Relaxed structures: FeNiF4

In FeNiF4, every Fe atom was replaced by Cr or Mn. Each began in the structure of FeNiF4, and the atoms and the lattice relaxed within its symmetry.

FeNiF4 (Cmmm), spin-polarized, relaxed in PBEsol (Quantum ESPRESSO):
{"group": "Cmmm", "cell": {"a": 6.613, "b": 6.725, "c": 3.091}, "sites": [["F", "4h", 0.2004, 0, 0.5], ["F", "4i", 0, 0.2992, 0], ["Fe", "2c", 0, 0.5, 0.5], ["Ni", "2a", 0, 0, 0]]}

MnNiF4 (Cmmm), spin-polarized, not the ground state, relaxed in PBEsol (Quantum ESPRESSO):
{"group": "Cmmm", "cell": {"a": 6.685, "b": 6.734, "c": 3.185}, "sites": [["F", "4g", 0.2034, 0.5, 0], ["F", "4j", 0, 0.1872, 0.5], ["Mn", "2c", 0, 0.5, 0.5], ["Ni", "2a", 0, 0, 0]]}

MnNiF4 (Cmmm), held on the lattice of FeNiF4, spin-polarized, relaxed in PBEsol (Quantum ESPRESSO):
{"group": "Cmmm", "cell": {"a": 6.614, "b": 6.726, "c": 3.09}, "sites": [["F", "4h", 0.1902, 0, 0.5], ["F", "4i", 0, 0.2936, 0], ["Mn", "2c", 0, 0.5, 0.5], ["Ni", "2a", 0, 0, 0]]}
